Relaxed structures: ZrNbO4

A uniaxial stress strained ZrNbO4 along [001]. Positive strain is tensile. The atoms and the rest of the lattice relaxed, so that the only stress is the imposed one.

ZrNbO4 (P4/mmm), unstable to distortion according to a learned potential, relaxed in LDA (SIESTA):
{"group": "P4/mmm", "cell": {"a": 3.536, "c": 4.946}, "sites": [["Nb", "1a", 0, 0, 0], ["O", "4i", 0, 0.5, 0.2441], ["Zr", "1d", 0.5, 0.5, 0.5]]}

ZrNbO4 (P4/mmm), +0.8% uniaxial strain along [001], relaxed in PBE (our DFT code):
{"group": "P4/mmm", "cell": {"a": 3.582, "c": 5.069}, "sites": [["Nb", "1a", 0, 0, 0], ["O", "4i", 0, 0.5, 0.2449], ["Zr", "1d", 0.5, 0.5, 0.5]]}

ZrNbO4 (P4/mmm), +0.8% uniaxial strain along [001], relaxed in LDA (SIESTA):
{"group": "P4/mmm", "cell": {"a": 3.529, "c": 4.985}, "sites": [["Nb", "1a", 0, 0, 0], ["O", "4i", 0, 0.5, 0.2443], ["Zr", "1d", 0.5, 0.5, 0.5]]}

ZrNbO4 (P4/mmm), +1.6% uniaxial strain along [001], relaxed in PBE (our DFT code):
{"group": "P4/mmm", "cell": {"a": 3.576, "c": 5.109}, "sites": [["Nb", "1a", 0, 0, 0], ["O", "4i", 0, 0.5, 0.245], ["Zr", "1d", 0.5, 0.5, 0.5]]}

ZrNbO4 (P4/mmm), +1.6% uniaxial strain along [001], relaxed in LDA (SIESTA):
{"group": "P4/mmm", "cell": {"a": 3.522, "c": 5.025}, "sites": [["Nb", "1a", 0, 0, 0], ["O", "4i", 0, 0.5, 0.2445], ["Zr", "1d", 0.5, 0.5, 0.5]]}

ZrNbO4 (P4/mmm), +2.4% uniaxial strain along [001], relaxed in PBE (our DFT code):
{"group": "P4/mmm", "cell": {"a": 3.571, "c": 5.149}, "sites": [["Nb", "1a", 0, 0, 0], ["O", "4i", 0, 0.5, 0.2451], ["Zr", "1d", 0.5, 0.5, 0.5]]}

ZrNbO4 (P4/mmm), +2.4% uniaxial strain along [001], relaxed in r2SCAN (our DFT code):
{"group": "P4/mmm", "cell": {"a": 3.552, "c": 5.118}, "sites": [["Nb", "1a", 0, 0, 0], ["O", "4i", 0, 0.5, 0.2451], ["Zr", "1d", 0.5, 0.5, 0.5]]}

ZrNbO4 (P4/mmm), +2.4% uniaxial strain along [001], relaxed in LDA (SIESTA):
{"group": "P4/mmm", "cell": {"a": 3.515, "c": 5.064}, "sites": [["Nb", "1a", 0, 0, 0], ["O", "4i", 0, 0.5, 0.2446], ["Zr", "1d", 0.5, 0.5, 0.5]]}

ZrNbO4 (P4/mmm), +2.4% uniaxial strain along [001], other dimensions held, relaxed in PBE (our DFT code):
{"group": "P4/mmm", "cell": {"a": 3.588, "c": 5.149}, "sites": [["Nb", "1a", 0, 0, 0], ["O", "4i", 0, 0.5, 0.2451], ["Zr", "1d", 0.5, 0.5, 0.5]]}

ZrNbO4 (P4/mmm), +2.4% uniaxial strain along [001], other dimensions held, relaxed in LDA (SIESTA):
{"group": "P4/mmm", "cell": {"a": 3.536, "c": 5.064}, "sites": [["Nb", "1a", 0, 0, 0], ["O", "4i", 0, 0.5, 0.2445], ["Zr", "1d", 0.5, 0.5, 0.5]]}
